Relaxed structures: Ni2Ge

In Ni2Ge, one Ge atom in 12 was replaced by Mo, Ru or Pd. All runs used one cell of 36 atoms, in which the atoms and the lattice relaxed.

Ni2Ge (P63/mmc), relaxed in SG4 (VASP):
{"group": "P6_3/mmc", "cell": {"a": 3.978, "c": 5.008}, "sites": [["Ge", "2d", "1/3", "2/3", 0.75], ["Ni", "2a", 0, 0, 0], ["Ni", "2c", "1/3", "2/3", 0.25]]}

Ni2Ge (P63/mmc), relaxed in HSE12s (our DFT code):
{"group": "P6_3/mmc", "cell": {"a": 3.952, "c": 5.024}, "sites": [["Ge", "2c", "1/3", "2/3", 0.25], ["Ni", "2a", 0, 0, 0], ["Ni", "2d", "1/3", "2/3", 0.75]]}

Mo substituting for Ge in Ni2Ge (P63/mmc), 1 in 12, relaxed in PBEsol (our DFT code):
{"group": "P-62m", "cell": {"a": 6.914, "c": 10.002}, "sites": [["Ge", "1a", 0, 0, 0], ["Ge", "2c", "1/3", "2/3", 0], ["Ge", "2d", "1/3", "2/3", 0.5], ["Ge", "6i", 0, 0.6682, 0.2509], ["Mo", "1b", 0, 0, 0.5], ["Ni", "2e", 0, 0, 0.2426], ["Ni", "3f", 0, 0.6675, 0], ["Ni", "3g", 0, 0.6538, 0.5], ["Ni", "4h", "1/3", "2/3", 0.2521], ["Ni", "6i", 0, 0.3222, 0.3769], ["Ni", "6i", 0, 0.3369, 0.1256]]}

Mo substituting for Ge in Ni2Ge (P63/mmc), 1 in 12, relaxed in HSE06 (our DFT code):
{"group": "P-62m", "cell": {"a": 6.901, "c": 10.07}, "sites": [["Ge", "1a", 0, 0, 0], ["Ge", "2c", "1/3", "2/3", 0], ["Ge", "2d", "1/3", "2/3", 0.5], ["Ge", "6i", 0, 0.6692, 0.2504], ["Mo", "1b", 0, 0, 0.5], ["Ni", "2e", 0, 0, 0.2397], ["Ni", "3f", 0, 0.6677, 0], ["Ni", "3g", 0, 0.6536, 0.5], ["Ni", "4h", "1/3", "2/3", 0.2532], ["Ni", "6i", 0, 0.32, 0.3777], ["Ni", "6i", 0, 0.3384, 0.1262]]}

Mo substituting for Ge in Ni2Ge (P63/mmc), 1 in 12, relaxed in HSE12s (our DFT code):
{"group": "P-62m", "cell": {"a": 6.878, "c": 10.024}, "sites": [["Ge", "1a", 0, 0, 0], ["Ge", "2c", "1/3", "2/3", 0], ["Ge", "2d", "1/3", "2/3", 0.5], ["Ge", "6i", 0, 0.6698, 0.2507], ["Mo", "1b", 0, 0, 0.5], ["Ni", "2e", 0, 0, 0.2387], ["Ni", "3f", 0, 0.6675, 0], ["Ni", "3g", 0, 0.6529, 0.5], ["Ni", "4h", "1/3", "2/3", 0.2524], ["Ni", "6i", 0, 0.3199, 0.3775], ["Ni", "6i", 0, 0.3382, 0.1262]]}

Ru substituting for Ge in Ni2Ge (P63/mmc), 1 in 12, spin-polarized, relaxed in PBEsol (our DFT code):
{"group": "P-62m", "cell": {"a": 6.905, "c": 9.99}, "sites": [["Ge", "1a", 0, 0, 0], ["Ge", "2c", "1/3", "2/3", 0], ["Ge", "2d", "1/3", "2/3", 0.5], ["Ge", "6i", 0, 0.6678, 0.2528], ["Ni", "2e", 0, 0, 0.2432], ["Ni", "3f", 0, 0.667, 0], ["Ni", "3g", 0, 0.6544, 0.5], ["Ni", "4h", "1/3", "2/3", 0.2503], ["Ni", "6i", 0, 0.3264, 0.3763], ["Ni", "6i", 0, 0.335, 0.1253], ["Ru", "1b", 0, 0, 0.5]]}

Ru substituting for Ge in Ni2Ge (P63/mmc), 1 in 12, spin-polarized, relaxed in HSE12s (our DFT code) (doubtful):
{"group": "P-62m", "cell": {"a": 7.055, "c": 10.112}, "sites": [["Ge", "1a", 0, 0, 0], ["Ge", "2c", "1/3", "2/3", 0], ["Ge", "2d", "1/3", "2/3", 0.5], ["Ge", "6i", 0, 0.6682, 0.2529], ["Ni", "2e", 0, 0, 0.2409], ["Ni", "3f", 0, 0.6674, 0], ["Ni", "3g", 0, 0.6555, 0.5], ["Ni", "4h", "1/3", "2/3", 0.2513], ["Ni", "6i", 0, 0.3317, 0.3735], ["Ni", "6i", 0, 0.335, 0.1244], ["Ru", "1b", 0, 0, 0.5]]}

Pd substituting for Ge in Ni2Ge (P63/mmc), 1 in 12, relaxed in PBEsol (our DFT code):
{"group": "P-62m", "cell": {"a": 6.905, "c": 10.01}, "sites": [["Ge", "1a", 0, 0, 0], ["Ge", "2c", "1/3", "2/3", 0], ["Ge", "2d", "1/3", "2/3", 0.5], ["Ge", "6i", 0, 0.6688, 0.2555], ["Ni", "2e", 0, 0, 0.2406], ["Ni", "3f", 0, 0.6666, 0], ["Ni", "3g", 0, 0.6546, 0.5], ["Ni", "4h", "1/3", "2/3", 0.2456], ["Ni", "6i", 0, 0.3339, 0.1242], ["Ni", "6i", 0, 0.3367, 0.3732], ["Pd", "1b", 0, 0, 0.5]]}

Pd substituting for Ge in Ni2Ge (P63/mmc), 1 in 12, relaxed in SG4 (VASP):
{"group": "P-62m", "cell": {"a": 6.913, "c": 10.002}, "sites": [["Ge", "1a", 0, 0, 0], ["Ge", "2c", "1/3", "2/3", 0], ["Ge", "2d", "1/3", "2/3", 0.5], ["Ge", "6i", 0, 0.6688, 0.2553], ["Ni", "2e", 0, 0, 0.2407], ["Ni", "3f", 0, 0.6666, 0], ["Ni", "3g", 0, 0.6551, 0.5], ["Ni", "4h", "1/3", "2/3", 0.2459], ["Ni", "6i", 0, 0.3339, 0.1243], ["Ni", "6i", 0, 0.3366, 0.3734], ["Pd", "1b", 0, 0, 0.5]]}

Pd substituting for Ge in Ni2Ge (P63/mmc), 1 in 12, relaxed in HSE06 (our DFT code):
{"group": "P-62m", "cell": {"a": 6.893, "c": 10.098}, "sites": [["Ge", "1a", 0, 0, 0], ["Ge", "2c", "1/3", "2/3", 0], ["Ge", "2d", "1/3", "2/3", 0.5], ["Ge", "6i", 0, 0.6694, 0.2574], ["Ni", "2e", 0, 0, 0.2391], ["Ni", "3f", 0, 0.6656, 0], ["Ni", "3g", 0, 0.6539, 0.5], ["Ni", "4h", "1/3", "2/3", 0.2425], ["Ni", "6i", 0, 0.332, 0.1238], ["Ni", "6i", 0, 0.3399, 0.3722], ["Pd", "1b", 0, 0, 0.5]]}

Pd substituting for Ge in Ni2Ge (P63/mmc), 1 in 12, relaxed in HSE12s (our DFT code):
{"group": "P-62m", "cell": {"a": 6.868, "c": 10.066}, "sites": [["Ge", "1a", 0, 0, 0], ["Ge", "2c", "1/3", "2/3", 0], ["Ge", "2d", "1/3", "2/3", 0.5], ["Ge", "6i", 0, 0.6698, 0.2577], ["Ni", "2e", 0, 0, 0.2382], ["Ni", "3f", 0, 0.6654, 0], ["Ni", "3g", 0, 0.6535, 0.5], ["Ni", "4h", "1/3", "2/3", 0.2419], ["Ni", "6i", 0, 0.3318, 0.1238], ["Ni", "6i", 0, 0.3405, 0.372], ["Pd", "1b", 0, 0, 0.5]]}
